Relaxed structures: InBi

Biaxial strain was applied to InBi in the (001) plane. Positive strain is tensile. The atoms and the rest of the lattice relaxed, so that the only stress is the imposed one.

InBi (P4/nmm), relaxed in LDA (VASP):
{"group": "P4/nmm", "origin": 2, "cell": {"a": 4.853, "c": 4.841}, "sites": [["Bi", "2c", 0.25, 0.25, 0.6032], ["In", "2a", 0.25, 0.75, 0]]}

InBi (P4/nmm), relaxed in r2SCAN-L (VASP):
{"group": "P4/nmm", "origin": 2, "cell": {"a": 4.924, "c": 5.236}, "sites": [["Bi", "2c", 0.25, 0.25, 0.6355], ["In", "2a", 0.25, 0.75, 0]]}

InBi (P4/nmm), relaxed in rev-vdW-DF2 (CP2K):
{"group": "P4/nmm", "origin": 2, "cell": {"a": 5.014, "c": 5.015}, "sites": [["Bi", "2c", 0.25, 0.25, 0.6026], ["In", "2a", 0.25, 0.75, 0]]}

InBi (P4/nmm), +0.8% biaxial strain in the (001) plane, relaxed in PBEsol (our DFT code):
{"group": "P4/nmm", "origin": 2, "cell": {"a": 4.935, "c": 4.819}, "sites": [["Bi", "2c", 0.25, 0.25, 0.5988], ["In", "2a", 0.25, 0.75, 0]]}

InBi (P4/nmm), +0.8% biaxial strain in the (001) plane, relaxed in r2SCAN (VASP) (doubtful: it relaxed to a cell whose proportions differ from the given one's by over 8%):
{"group": "P4/nmm", "origin": 2, "cell": {"a": 4.886, "c": 5.303}, "sites": [["Bi", "2c", 0.25, 0.25, 0.6431], ["In", "2a", 0.25, 0.75, 0]]}

InBi (P4/nmm), +0.8% biaxial strain in the (001) plane, relaxed in r2SCAN-L (VASP):
{"group": "P4/nmm", "origin": 2, "cell": {"a": 4.963, "c": 5.185}, "sites": [["Bi", "2c", 0.25, 0.25, 0.6346], ["In", "2a", 0.25, 0.75, 0]]}

InBi (P4/nmm), +0.8% biaxial strain in the (001) plane, relaxed in HSE06 (our DFT code):
{"group": "P4/nmm", "origin": 2, "cell": {"a": 4.946, "c": 5.02}, "sites": [["Bi", "2c", 0.25, 0.25, 0.6254], ["In", "2a", 0.25, 0.75, 0]]}

InBi (P4/nmm), +0.8% biaxial strain in the (001) plane, relaxed in rev-vdW-DF2 (CP2K):
{"group": "P4/nmm", "origin": 2, "cell": {"a": 5.053, "c": 4.964}, "sites": [["Bi", "2c", 0.25, 0.25, 0.6017], ["In", "2a", 0.25, 0.75, 0]]}

InBi (P4/nmm), +1.6% biaxial strain in the (001) plane, relaxed in PBEsol (our DFT code):
{"group": "P4/nmm", "origin": 2, "cell": {"a": 4.974, "c": 4.756}, "sites": [["Bi", "2c", 0.25, 0.25, 0.5966], ["In", "2a", 0.25, 0.75, 0]]}

InBi (P4/nmm), +1.6% biaxial strain in the (001) plane, relaxed in r2SCAN (VASP) (doubtful: it relaxed to a cell whose proportions differ from the given one's by over 8%):
{"group": "P4/nmm", "origin": 2, "cell": {"a": 4.925, "c": 5.227}, "sites": [["Bi", "2c", 0.25, 0.25, 0.641], ["In", "2a", 0.25, 0.75, 0]]}

InBi (P4/nmm), +1.6% biaxial strain in the (001) plane, relaxed in r2SCAN-L (VASP):
{"group": "P4/nmm", "origin": 2, "cell": {"a": 5.003, "c": 5.128}, "sites": [["Bi", "2c", 0.25, 0.25, 0.6336], ["In", "2a", 0.25, 0.75, 0]]}

InBi (P4/nmm), +1.6% biaxial strain in the (001) plane, relaxed in HSE06 (our DFT code):
{"group": "P4/nmm", "origin": 2, "cell": {"a": 4.985, "c": 4.969}, "sites": [["Bi", "2c", 0.25, 0.25, 0.6244], ["In", "2a", 0.25, 0.75, 0]]}

InBi (P4/nmm), +1.6% biaxial strain in the (001) plane, relaxed in rev-vdW-DF2 (CP2K):
{"group": "P4/nmm", "origin": 2, "cell": {"a": 5.093, "c": 4.912}, "sites": [["Bi", "2c", 0.25, 0.25, 0.6004], ["In", "2a", 0.25, 0.75, 0]]}

InBi (P4/nmm), +2.4% biaxial strain in the (001) plane, relaxed in PBEsol (our DFT code):
{"group": "P4/nmm", "origin": 2, "cell": {"a": 5.013, "c": 4.683}, "sites": [["Bi", "2c", 0.25, 0.25, 0.5929], ["In", "2a", 0.25, 0.75, 0]]}

InBi (P4/nmm), +2.4% biaxial strain in the (001) plane, relaxed in LDA (VASP):
{"group": "P4/nmm", "origin": 2, "cell": {"a": 4.969, "c": 4.657}, "sites": [["Bi", "2c", 0.25, 0.25, 0.5974], ["In", "2a", 0.25, 0.75, 0]]}

InBi (P4/nmm), +2.4% biaxial strain in the (001) plane, relaxed in r2SCAN (VASP) (doubtful: it relaxed to a cell whose proportions differ from the given one's by over 8%):
{"group": "P4/nmm", "origin": 2, "cell": {"a": 4.964, "c": 5.16}, "sites": [["Bi", "2c", 0.25, 0.25, 0.6394], ["In", "2a", 0.25, 0.75, 0]]}

InBi (P4/nmm), +2.4% biaxial strain in the (001) plane, relaxed in r2SCAN-L (VASP):
{"group": "P4/nmm", "origin": 2, "cell": {"a": 5.042, "c": 5.015}, "sites": [["Bi", "2c", 0.25, 0.25, 0.6275], ["In", "2a", 0.25, 0.75, 0]]}

InBi (P4/nmm), +2.4% biaxial strain in the (001) plane, relaxed in HSE06 (our DFT code):
{"group": "P4/nmm", "origin": 2, "cell": {"a": 5.024, "c": 4.919}, "sites": [["Bi", "2c", 0.25, 0.25, 0.6232], ["In", "2a", 0.25, 0.75, 0]]}

InBi (P4/nmm), +2.4% biaxial strain in the (001) plane, relaxed in rev-vdW-DF2 (CP2K):
{"group": "P4/nmm", "origin": 2, "cell": {"a": 5.133, "c": 4.849}, "sites": [["Bi", "2c", 0.25, 0.25, 0.5979], ["In", "2a", 0.25, 0.75, 0]]}

InBi (P4/nmm), +2.4% biaxial strain in the (001) plane, other dimensions held, relaxed in PBEsol (our DFT code):
{"group": "P4/nmm", "origin": 2, "cell": {"a": 5.013, "c": 4.872}, "sites": [["Bi", "2c", 0.25, 0.25, 0.6061], ["In", "2a", 0.25, 0.75, 0]]}

InBi (P4/nmm), +2.4% biaxial strain in the (001) plane, other dimensions held, relaxed in r2SCAN (VASP) (doubtful: it relaxed to a cell whose proportions differ from the given one's by over 8%):
{"group": "P4/nmm", "origin": 2, "cell": {"a": 4.964, "c": 5.392}, "sites": [["Bi", "2c", 0.25, 0.25, 0.6531], ["In", "2a", 0.25, 0.75, 0]]}

InBi (P4/nmm), +2.4% biaxial strain in the (001) plane, other dimensions held, relaxed in r2SCAN-L (VASP):
{"group": "P4/nmm", "origin": 2, "cell": {"a": 5.042, "c": 5.238}, "sites": [["Bi", "2c", 0.25, 0.25, 0.6427], ["In", "2a", 0.25, 0.75, 0]]}

InBi (P4/nmm), +2.4% biaxial strain in the (001) plane, other dimensions held, relaxed in HSE06 (our DFT code):
{"group": "P4/nmm", "origin": 2, "cell": {"a": 5.024, "c": 5.077}, "sites": [["Bi", "2c", 0.25, 0.25, 0.6326], ["In", "2a", 0.25, 0.75, 0]]}

InBi (P4/nmm), +2.4% biaxial strain in the (001) plane, other dimensions held, relaxed in rev-vdW-DF2 (CP2K):
{"group": "P4/nmm", "origin": 2, "cell": {"a": 5.133, "c": 5.017}, "sites": [["Bi", "2c", 0.25, 0.25, 0.6086], ["In", "2a", 0.25, 0.75, 0]]}
